Crystal record: WOs3P6Sb2 (Cm)

This crystal was modelled from WMo3P6As2 (Cm; itself made from Mo2P3As by substitution) by replacing As by Sb, then replacing Mo by Os.

r2SCAN: meta-GGA DFT (our DFT code), gave the structure
HSE06: hybrid DFT (our DFT code), at the r2SCAN geometry
PBEsol: plane-wave DFT (our DFT code), relaxed for itself

Computing times, on virtual CPUs of a shared AMD EPYC server
Method | k-points | One run
r2SCAN (our DFT code) | 10×10×3 | 3.2 min on 1 CPU
r2SCAN (VASP) | 10×10×3 | not given
PBEsol (our DFT code) | 10×10×3 | 2.1 min on 1 CPU
r2SCAN (our DFT code, second run) | 10×10×3 | 1.7 min on 1 CPU
OFR2 (VASP) | 10×10×3 | not given
HSE06 (our DFT code) | 10×10×3 | 1.9 min on 8 CPUs
One run is the wall time to compute the 12-atom cell from scratch, at fixed geometry with those k-points, plus any analysis of its bands, orbitals and charges, which differs between methods.

A machine-learned potential finds that this structure, once disturbed, distorts and gains at least 109 meV per atom. The formation energy's elemental references include orthorhombic P. HSE06 tends to make a metal's bands too wide and its moments too large, so a GGA is often nearer to measurement. The density of states is a broadened average over interpolated bands, and can be 20% or more from the value at the Fermi level itself.

Monoclinic, Cm (No. 8), with a = 11.149 Å, b = 3.397 Å, c = 10.482 Å, β = 91.0°
P 2a (0.7055, 0, 0.5919), 2a (0.4575, 0, 0.6762), 2a (0.5441, 0, 0.9531), 2a (0.6870, 0, 0.1070), 2a (0.4268, 0, 0.1808), 2a (0.5687, 0, 0.4334)
Sb 2a (0.3002, 0, 0.8543), 2a (0.2967, 0, 0.3642)
Os 2a (0.1121, 0, 0.7054), 2a (0.9222, 0, 0.5093), 2a (0.8998, 0, 0.0306)
W 2a (0.0795, 0, 0.2517)

Method | Formation energy (eV/atom) | Volume per atom (Å³) | Density of states within 0.4 eV of E_F (states/eV per atom)
r2SCAN | 0.014 | 16.54 | 0.30
HSE06 | n/a | n/a | 0.21
PBEsol | −0.042 | 16.13 | 0.35

It has no band gap in r2SCAN. It has none in HSE06 either. The machine-learned potential SevenNet-l3i5 has no result, as it relaxes the crystal to another structure.